Relaxed structures: HfZr2SiO8

One point defect at a time was put into HfZr2SiO8: O vacancy (3-fold site); O vacancy (4-fold site). The perfect cell has 24 atoms. Its lattice was held, and the atoms relaxed.

A neutral O vacancy (3-fold site) in HfZr2SiO8 (I-4), 24-atom cell, relaxed in PBE (VASP):
23
Lattice="2.4916 2.4916 -5.259 2.4916 2.4916 5.259 4.9831 -4.9831 0" pbc="T T T"
O 6.443 -1.04 -3.507
O 3.501 1.014 -3.526
Zr 4.989 -2.487 -2.626
Si 2.516 0.026 -2.602
Si 7.458 -0.02 -2.649
O 6.448 0.966 -1.75
O 8.451 -1.02 -1.749
O 3.613 -0.941 -1.734
O 1.545 1.117 -1.737
O 4.075 1.564 -0.889
Hf 4.993 -0.063 -0.061
Zr 7.41 -2.483 -0.049
Hf 9.946 -0.017 0.036
Zr 7.455 2.474 0.032
O 8.408 -0.963 0.918
O 3.442 -0.941 0.914
O 1.533 0.931 0.92
O 6.494 0.92 0.913
O 5.939 -1.528 1.652
O 3.98 1.484 1.857
Zr 2.507 0.017 2.636
O 6.535 -0.956 4.325
O 3.464 0.99 4.345

A neutral O vacancy (4-fold site) in HfZr2SiO8 (I-4), 24-atom cell, relaxed in PBE (VASP):
23
Lattice="2.4916 2.4916 -5.259 2.4916 2.4916 5.259 4.9831 -4.9831 0" pbc="T T T"
O 6.509 -1.065 -3.49
O 3.496 1.008 -3.531
Si 7.592 -0.126 -2.5
O 1.469 1.021 -1.762
O 6.46 0.998 -1.759
O 3.489 -0.988 -1.748
O 4.01 1.6 -0.951
O 5.892 -1.526 -0.916
Zr 7.42 -2.478 0.027
Hf 4.958 0.043 -0.034
Hf 4.987 -4.926 0.051
O 3.457 -0.95 0.898
O 8.42 -0.932 0.858
O 6.511 0.946 0.911
O 1.563 0.929 0.967
O 3.991 1.477 1.729
O 6.041 -1.526 1.784
Zr 2.552 -0.053 2.616
Zr 7.465 -0.002 2.607
Si 4.974 2.502 2.619
O 6.518 -0.946 4.343
O 3.369 0.994 4.312
Zr 4.948 0.017 5.234
